Relaxed structures: Cu2SiS3

In Cu2SiS3, a fraction x of the Si atoms was replaced by Sn. Every composition used one cell of 12 atoms with 2 of these sites, and the atoms and the lattice relaxed.

Cu2SiS3 (Cmc21), relaxed in PBEsol+D3 (GPAW):
{"group": "Cmc2_1", "cell": {"a": 10.78, "b": 6.264, "c": 5.988}, "sites": [["Cu", "8b", 0.1616, 0.1655, 0.5005], ["S", "4a", 0, 0.3416, 0.6556], ["S", "8b", 0.1636, 0.174, 0.127], ["Si", "4a", 0, 0.33, 0.028]]}

Cu4SnSiS6 (Cm), relaxed in PBEsol (our DFT code):
{"group": "Cm", "cell": {"a": 6.41, "b": 11.091, "c": 6.168, "beta": 90.46}, "sites": [["Cu", "4b", 0.1674, 0.1623, 0.4997], ["Cu", "4b", 0.3358, 0.3315, 0.0014], ["S", "2a", 0.1555, 0.5, 0.1135], ["S", "2a", 0.3092, 0, 0.6674], ["S", "4b", 0.1731, 0.1612, 0.1343], ["S", "4b", 0.3455, 0.3196, 0.6373], ["Si", "2a", 0.3194, 0, 0.0258], ["Sn", "2a", 0.1725, 0.5, 0.5245]]}

Cu4SnSiS6 (Cm), relaxed in PBEsol+D3 (GPAW):
{"group": "Cm", "cell": {"a": 6.37, "b": 11.038, "c": 6.14, "beta": 90.43}, "sites": [["Cu", "4b", 0.1641, 0.1688, 0.9974], ["Cu", "4b", 0.3325, 0.3374, 0.5004], ["S", "2a", 0.19, 0.5, 0.3329], ["S", "2a", 0.3435, 0, 0.8856], ["S", "4b", 0.1557, 0.1795, 0.3625], ["S", "4b", 0.3267, 0.3387, 0.8655], ["Si", "2a", 0.1799, 0.5, 0.975], ["Sn", "2a", 0.3286, 0, 0.4782]]}

Cu4SnSiS6 (Cm), relaxed in MS0 (VASP):
{"group": "Cm", "cell": {"a": 6.473, "b": 11.167, "c": 6.222, "beta": 90.51}, "sites": [["Cu", "4b", 0.1664, 0.1622, 0.4992], ["Cu", "4b", 0.3373, 0.3317, 0.9987], ["S", "2a", 0.1504, 0.5, 0.1176], ["S", "2a", 0.3125, 0, 0.6729], ["S", "4b", 0.1759, 0.1588, 0.1336], ["S", "4b", 0.3435, 0.3213, 0.6354], ["Si", "2a", 0.321, 0, 0.0268], ["Sn", "2a", 0.1699, 0.5, 0.5256]]}

Cu2SnS3 (Cmc21), relaxed in PBEsol+D3 (GPAW):
{"group": "Cmc2_1", "cell": {"a": 11.299, "b": 6.518, "c": 6.257}, "sites": [["Cu", "8b", 0.1694, 0.1652, 0.4959], ["S", "4a", 0, 0.3139, 0.378], ["S", "8b", 0.178, 0.1549, 0.8561], ["Sn", "4a", 0, 0.3162, 0.9795]]}

Cu2SnS3 (Cmc21), relaxed in MS0 (VASP):
{"group": "Cmc2_1", "cell": {"a": 11.447, "b": 6.634, "c": 6.34}, "sites": [["Cu", "8b", 0.1693, 0.1632, 0.5057], ["S", "4a", 0, 0.317, 0.6222], ["S", "8b", 0.1766, 0.1568, 0.1428], ["Sn", "4a", 0, 0.3165, 0.0193]]}

Cu2SnS3 (Cmc21), relaxed in HSE06 (our DFT code):
{"group": "Cmc2_1", "cell": {"a": 11.529, "b": 6.67, "c": 6.362}, "sites": [["Cu", "8b", 0.1687, 0.1648, 0.5027], ["S", "4a", 0, 0.3255, 0.6317], ["S", "8b", 0.1734, 0.1596, 0.1388], ["Sn", "4a", 0, 0.3168, 0.0239]]}
